Relaxed structures: Ga3B4P7

The amount of Al in Ga3B4P7 was varied, by putting it in place of one B atom (site 1 of 2) in cells of 28 and 14 atoms. In each cell the atoms and the lattice relaxed.

Ga3B4P7 (I-4m2), relaxed in HSE06:
{"group": "I-4m2", "cell": {"a": 3.438, "c": 35.523}, "sites": [["B", "4e", 0, 0, 0.2809], ["B", "4e", 0, 0, 0.4269], ["Ga", "2a", 0, 0, 0], ["Ga", "4e", 0, 0, 0.1462], ["P", "2c", 0, 0.5, 0.25], ["P", "4f", 0, 0.5, 0.1036], ["P", "4f", 0, 0.5, 0.5426], ["P", "4f", 0, 0.5, 0.6887]]}

Ga3B4P7 (I-4m2), relaxed in HISS:
{"group": "I-4m2", "cell": {"a": 3.425, "c": 35.338}, "sites": [["B", "4e", 0, 0, 0.073], ["B", "4e", 0, 0, 0.219], ["Ga", "2b", 0, 0, 0.5], ["Ga", "4e", 0, 0, 0.3539], ["P", "2d", 0, 0.5, 0.75], ["P", "4f", 0, 0.5, 0.0424], ["P", "4f", 0, 0.5, 0.1885], ["P", "4f", 0, 0.5, 0.6037]]}

Al substituting for B (site 1 of 2) in Ga3B4P7 (I-4m2), 12.5% Al, relaxed in HSE06:
28
Lattice="-3.5 3.4999 0 -3.5 -3.4999 0 1.75 1.75 17.8775" pbc="T T T"
P -3.308 -1.75 1.379
P -3.692 1.75 1.379
B -1.75 -1.75 2.612
Al -1.75 1.75 2.611
P -1.75 -0.191 3.845
P -5.25 0.191 3.845
Ga -3.5 0 5.325
Ga 0 0 5.325
P -3.538 -1.75 6.821
P -3.462 1.75 6.821
B -1.75 -1.75 7.876
B -1.75 1.75 7.914
P -1.75 -0.004 8.981
P -1.75 3.504 8.981
B -3.5 0 10.066
B 0 0 10.069
P -3.497 1.747 11.14
P -0.003 1.753 11.14
Ga -1.75 -1.75 12.63
Ga -1.75 1.75 12.635
P -1.741 -0.001 14.125
P -1.759 3.501 14.125
B -3.5 0 15.181
B 0 0 15.222
P -3.5 1.71 16.279
P 0 1.79 16.279
Ga -1.75 -1.75 17.776
Ga -1.75 1.75 17.777

Al substituting for B (site 1 of 2) in Ga3B4P7 (I-4m2), 12.5% Al, relaxed in PBEsol:
28
Lattice="-3.4898 3.4896 0 -3.4898 -3.4896 0 1.7449 1.7448 17.814" pbc="T T T"
P -3.293 -1.745 1.37
P -3.686 1.745 1.37
B -1.745 -1.745 2.603
Al -1.745 1.745 2.602
P -1.745 -0.196 3.836
P -5.235 0.196 3.836
Ga -3.49 0 5.31
Ga 0 0 5.31
P -3.53 -1.744 6.803
P -3.45 1.744 6.803
B -1.745 -1.745 7.848
B -1.745 1.745 7.89
P -1.744 -0.004 8.951
P -1.745 3.494 8.951
B -3.49 0 10.031
B 0 0 10.035
P -3.486 1.741 11.099
P -0.004 1.749 11.099
Ga -1.745 -1.745 12.584
Ga -1.745 1.745 12.59
P -1.734 -0.001 14.075
P -1.755 3.491 14.075
B -3.49 0 15.122
B 0 0 15.168
P -3.489 1.703 16.216
P -0.001 1.786 16.216
Ga -1.745 -1.745 17.709
Ga -1.745 1.745 17.71

Al substituting for B (site 1 of 2) in Ga3B4P7 (I-4m2), 12.5% Al, relaxed in r2SCAN:
28
Lattice="-3.5064 3.5063 0 -3.5064 -3.5063 0 1.7532 1.7532 17.8606" pbc="T T T"
P -3.319 -1.753 1.372
P -3.694 1.753 1.372
B -1.753 -1.753 2.608
Al -1.753 1.753 2.607
P -1.753 -0.187 3.843
P -5.26 0.187 3.843
Ga -3.506 0 5.314
Ga 0 0 5.314
P -3.545 -1.753 6.801
P -3.468 1.753 6.801
B -1.753 -1.753 7.862
B -1.753 1.753 7.898
P -1.753 -0.003 8.972
P -1.753 3.51 8.972
B -3.506 0 10.063
B 0 0 10.066
P -3.503 1.75 11.143
P -0.003 1.757 11.143
Ga -1.753 -1.753 12.623
Ga -1.753 1.753 12.628
P -1.745 -0.001 14.107
P -1.762 3.507 14.107
B -3.506 0 15.171
B 0 0 15.21
P -3.506 1.713 16.274
P 0 1.793 16.274
Ga -1.753 -1.753 17.761
Ga -1.753 1.753 17.762

Al substituting for B (site 1 of 2) in Ga3B4P7 (I-4m2), 12.5% Al, relaxed in HISS:
28
Lattice="-3.4867 3.4866 0 -3.4868 -3.4867 0 1.7434 1.7433 17.7798" pbc="T T T"
P -3.298 -1.743 1.367
P -3.675 1.743 1.367
B -1.743 -1.743 2.596
Al -1.743 1.743 2.596
P -1.743 -0.188 3.826
P -5.23 0.188 3.826
Ga -3.487 0 5.292
Ga 0 0 5.292
P -3.525 -1.743 6.774
P -3.449 1.743 6.774
B -1.743 -1.743 7.828
B -1.743 1.743 7.865
P -1.743 -0.003 8.932
P -1.744 3.49 8.932
B -3.487 0 10.015
B 0 0 10.018
P -3.484 1.74 11.089
P -0.003 1.746 11.089
Ga -1.743 -1.743 12.565
Ga -1.743 1.743 12.569
P -1.735 -0.001 14.045
P -1.752 3.487 14.045
B -3.487 0 15.101
B 0 0 15.141
P -3.486 1.704 16.197
P 0 1.783 16.197
Ga -1.743 -1.743 17.68
Ga -1.743 1.743 17.68

Al substituting for B (site 1 of 2) in Ga3B4P7 (I-4m2), 25% Al, relaxed in HSE06:
14
Lattice="0 -3.5351 0 -3.5353 0 0 1.7676 -1.7676 -18.2502" pbc="T T T"
P -1.768 -3.535 -17.06
Al 0 -3.535 -15.585
P 0 -1.768 -14.11
Ga -1.768 -1.768 -12.648
P -1.768 -3.535 -11.164
B 0 -3.535 -10.095
P 0 -1.768 -9.014
B -1.768 -1.768 -7.934
P -1.768 -3.535 -6.865
Ga 0 -3.535 -5.385
P 0 -1.768 -3.904
B -1.768 -1.768 -2.831
P -1.768 -3.535 -1.758
Ga 0 -3.535 -0.273

Al substituting for B (site 1 of 2) in Ga3B4P7 (I-4m2), 25% Al, relaxed in PBEsol:
14
Lattice="0 -3.5244 0 -3.5246 0 0 1.7623 -1.7622 -18.19" pbc="T T T"
P -1.762 -3.524 -17.016
Al 0 -3.524 -15.534
P 0 -1.762 -14.052
Ga -1.762 -1.762 -12.596
P -1.762 -3.524 -11.116
B 0 -3.524 -10.056
P 0 -1.762 -8.98
B -1.762 -1.762 -7.906
P -1.762 -3.524 -6.845
Ga 0 -3.524 -5.369
P 0 -1.762 -3.894
B -1.762 -1.762 -2.828
P -1.762 -3.524 -1.762
Ga 0 -3.524 -0.282

Al substituting for B (site 1 of 2) in Ga3B4P7 (I-4m2), 25% Al, relaxed in r2SCAN:
14
Lattice="0 -3.5415 0 -3.5416 0 0 1.7708 -1.7707 -18.2256" pbc="T T T"
P -1.771 -3.541 -17.04
Al 0 -3.541 -15.567
P 0 -1.771 -14.093
Ga -1.771 -1.771 -12.639
P -1.771 -3.541 -11.165
B 0 -3.541 -10.09
P 0 -1.771 -9.004
B -1.771 -1.771 -7.918
P -1.771 -3.541 -6.843
Ga 0 -3.541 -5.372
P 0 -1.771 -3.902
B -1.771 -1.771 -2.822
P -1.771 -3.541 -1.743
Ga 0 -3.541 -0.269

Al substituting for B (site 1 of 2) in Ga3B4P7 (I-4m2), 25% Al, relaxed in HISS:
14
Lattice="0 -3.5204 0 -3.5207 0 0 1.7603 -1.7602 -18.1605" pbc="T T T"
P -1.76 -3.52 -16.981
Al 0 -3.52 -15.511
P 0 -1.76 -14.04
Ga -1.76 -1.76 -12.591
P -1.76 -3.52 -11.12
B 0 -3.52 -10.051
P 0 -1.76 -8.971
B -1.76 -1.76 -7.89
P -1.76 -3.52 -6.821
Ga 0 -3.52 -5.354
P 0 -1.76 -3.887
B -1.76 -1.76 -2.814
P -1.76 -3.52 -1.741
Ga 0 -3.52 -0.27
